Relaxed structures: Pb7S4Se3

In Pb7S4Se3, one Se atom in 6 (site 2 of 3) was replaced by As or Te. All runs used one cell of 28 atoms, in which the atoms and the lattice relaxed.

Pb7S4Se3 (P1), relaxed in r2SCAN:
28
Lattice="-0.4325 -4.3146 4.293 -0.4259 4.2462 4.2249 -20.9437 -2.1224 -4.2444" pbc="T T T"
Pb -20.797 -2.124 -4.038
Se -21.006 -4.28 -1.891
Se -21.002 0 -1.925
Pb -17.943 -0.005 -1.613
S -15.004 0 -1.321
Pb -12.048 -0.005 -1.019
Se -8.988 -0.001 -0.715
Pb -5.861 -0.001 -0.4
S -2.875 -0.002 -0.1
Pb -21.226 -2.158 0.221
S -18.198 -2.155 0.521
S -18.195 2.125 0.487
Pb -15.228 -2.16 0.827
Pb -15.225 2.12 0.793
S -12.25 -2.154 1.121
S -12.247 2.126 1.087
Pb -9.267 -2.159 1.426
Pb -9.264 2.122 1.392
Se -6.154 -2.158 1.738
Se -6.151 2.123 1.704
Pb -3.11 -2.159 2.046
Pb -3.107 2.121 2.012
Pb -18.372 -0.04 2.646
S -15.433 -0.034 2.938
Pb -12.477 -0.039 3.24
Se -9.417 -0.035 3.544
Pb -6.29 -0.035 3.859
S -3.304 -0.036 4.159

Pb7S4Se3 (P1), relaxed in r2SCAN+rVV10:
28
Lattice="-0.43 -4.2887 4.2671 -0.4237 4.2229 4.2016 -20.8218 -2.1107 -4.2197" pbc="T T T"
Pb -20.678 -2.112 -4.015
Se -20.884 -4.255 -1.88
Se -20.881 0.001 -1.913
Pb -17.841 -0.007 -1.607
S -14.915 0.002 -1.311
Pb -11.976 -0.005 -1.015
Se -8.93 0 -0.71
Pb -5.829 -0.001 -0.398
S -2.857 0 -0.099
Pb -21.104 -2.145 0.219
S -18.096 -2.141 0.521
S -18.093 2.115 0.488
Pb -15.139 -2.149 0.82
Pb -15.136 2.107 0.787
S -12.177 -2.142 1.118
S -12.174 2.114 1.085
Pb -9.211 -2.146 1.417
Pb -9.208 2.11 1.385
Se -6.121 -2.145 1.727
Se -6.118 2.111 1.695
Pb -3.093 -2.148 2.034
Pb -3.09 2.108 2.001
Pb -18.268 -0.04 2.627
S -15.342 -0.031 2.923
Pb -12.402 -0.038 3.219
Se -9.357 -0.033 3.525
Pb -6.256 -0.034 3.836
S -3.284 -0.033 4.135

As substituting for Se (site 2 of 3) in Pb7S4Se3 (P1), 1 in 6, relaxed in r2SCAN:
28
Lattice="-0.4281 -4.2845 4.263 -0.4253 4.2406 4.2192 -20.9991 -2.1163 -4.2503" pbc="T T T"
Pb -20.796 -2.118 -4.041
Se -21.047 -4.258 -1.914
Se -21.085 0.005 -1.94
Pb -17.97 -0.009 -1.617
S -15.073 0.004 -1.331
Pb -12.064 -0.005 -1.014
Se -9.045 0.001 -0.723
Pb -5.822 -0.002 -0.395
S -2.939 0.005 -0.109
Pb -21.213 -2.139 0.2
S -18.298 -2.131 0.487
S -18.28 2.128 0.474
Pb -15.211 -2.143 0.811
Pb -15.244 2.117 0.788
S -12.346 -2.132 1.089
S -12.307 2.123 1.074
Pb -9.169 -2.142 1.42
Pb -9.3 2.121 1.384
As -6.178 -2.145 1.723
Se -6.194 2.122 1.694
Pb -3.153 -2.146 2.03
Pb -3.089 2.114 2.012
Pb -18.421 -0.024 2.619
S -15.471 -0.015 2.909
Pb -12.503 -0.025 3.217
Se -9.433 -0.02 3.522
Pb -6.262 -0.021 3.841
S -3.362 -0.018 4.128

As substituting for Se (site 2 of 3) in Pb7S4Se3 (P1), 1 in 6, relaxed in r2SCAN+rVV10:
28
Lattice="-0.427 -4.2591 4.2377 -0.4229 4.2184 4.1972 -20.8434 -2.1092 -4.2205" pbc="T T T"
Pb -20.685 -2.11 -4.015
Se -20.89 -4.24 -1.896
Se -20.917 -0.001 -1.919
Pb -17.85 -0.002 -1.611
S -14.943 0 -1.317
Pb -11.985 0 -1.018
Se -8.95 -0.001 -0.713
Pb -5.813 -0.002 -0.395
S -2.89 -0.002 -0.103
Pb -21.091 -2.13 0.204
S -18.141 -2.131 0.5
S -18.129 2.109 0.483
Pb -15.119 -2.13 0.806
Pb -15.152 2.108 0.782
S -12.227 -2.13 1.097
S -12.199 2.108 1.08
Pb -9.122 -2.131 1.41
Pb -9.241 2.109 1.378
As -6.13 -2.133 1.714
Se -6.141 2.109 1.689
Pb -3.137 -2.132 2.013
Pb -3.077 2.109 2
Pb -18.293 -0.02 2.607
S -15.349 -0.021 2.902
Pb -12.413 -0.021 3.198
Se -9.344 -0.021 3.508
Pb -6.234 -0.02 3.82
S -3.308 -0.02 4.116

Te substituting for Se (site 2 of 3) in Pb7S4Se3 (P1), 1 in 6, relaxed in r2SCAN:
28
Lattice="-0.4325 -4.336 4.3142 -0.4299 4.2685 4.2466 -21.0781 -2.1237 -4.2696" pbc="T T T"
Pb -20.834 -2.122 -4.06
Se -21.119 -4.285 -1.907
Se -21.155 0.016 -1.943
Pb -18.034 -0.021 -1.603
S -15.146 0.002 -1.325
Pb -12.114 -0.016 -1.012
Se -9.109 0 -0.726
Pb -5.794 0 -0.389
S -2.904 -0.011 -0.078
Pb -21.287 -2.156 0.219
S -18.35 -2.131 0.5
S -18.345 2.175 0.463
Pb -15.326 -2.165 0.824
Pb -15.27 2.142 0.791
S -12.423 -2.145 1.102
S -12.37 2.17 1.053
Pb -9.465 -2.169 1.416
Pb -9.254 2.133 1.404
Te -6.275 -2.166 1.743
Se -6.199 2.135 1.716
Pb -3.021 -2.15 2.033
Pb -3.088 2.158 1.993
Pb -18.457 -0.059 2.682
S -15.575 -0.037 2.964
Pb -12.558 -0.067 3.283
Se -9.562 -0.034 3.551
Pb -6.25 -0.032 3.89
S -3.336 -0.046 4.21
